Computed properties of RbLi2InBrCl5 (P1)

This crystal was modelled from RbLi2InCl6 (R-3) by replacing 16.7% of the Cl by Br in an ordered pattern.

The geometry is from r2SCAN (our DFT code, 500 eV cutoff). Single-point runs followed with the hybrid HSE06 (VASP). Values from PBEsol (our DFT code) follow a separate relaxation.

Computing times, on virtual CPUs of a shared AMD EPYC server
Method | k-points | One run
r2SCAN (our DFT code) | 5×5×5 | 2.5 min on 1 CPU
PBEsol (our DFT code) | 5×5×5 | 85 s on 1 CPU
DD-r2SCANH (our DFT code) | 3×3×3 | 99 s on 2 CPUs
HSE06 (VASP) | 3×3×3 | not given
One run is the wall time to compute the 10-atom cell from scratch, at fixed geometry with those k-points, plus any analysis of its bands, orbitals and charges, which differs between methods. One run of DD-r2SCANH (our DFT code) leaves out the run for its permittivity.

The formation energy's elemental references include the Br2 molecule.

data_RbLi2InBrCl5
_symmetry_space_group_name_H-M 'P1'
_symmetry_Int_Tables_number 1
_cell_length_a 6.473
_cell_length_b 6.483
_cell_length_c 8.536
_cell_angle_alpha 69.45
_cell_angle_beta 71.68
_cell_angle_gamma 60.28
loop_
_atom_site_label
_atom_site_fract_x
_atom_site_fract_y
_atom_site_fract_z
Li1 0.1685 0.1708 0.4829
Li2 0.8428 0.8247 0.5065
Br1 0.4559 0.1045 0.7055
Cl1 0.5483 0.8875 0.3203
Cl2 0.1327 0.7735 0.6713
Cl3 0.87 0.2363 0.3193
Cl4 0.791 0.4457 0.6717
Cl5 0.2259 0.5571 0.3198
Rb1 0.9607 0.9985 0.0028
In1 0.5041 0.5012 0.4999

Band gap (eV): r2SCAN gives 4.21, HSE06 gives 4.94, PBEsol gives 3.59
Formation energy (eV/atom): r2SCAN gives −1.827, PBEsol gives −1.627
Volume per atom (Å³): r2SCAN gives 28.69, PBEsol gives 27.95
Mean static permittivity: r2SCAN gives 6.9, PBEsol gives 7.0

In r2SCAN the gap is direct; the valence edge is mainly Br p and Cl p; the conduction edge is mainly In s and Cl p. The hybrid DD-r2SCANH in our DFT code disagrees on the band gap, giving 7.04 eV.

At 0 K, r2SCAN finds no imaginary vibration at the zone centre.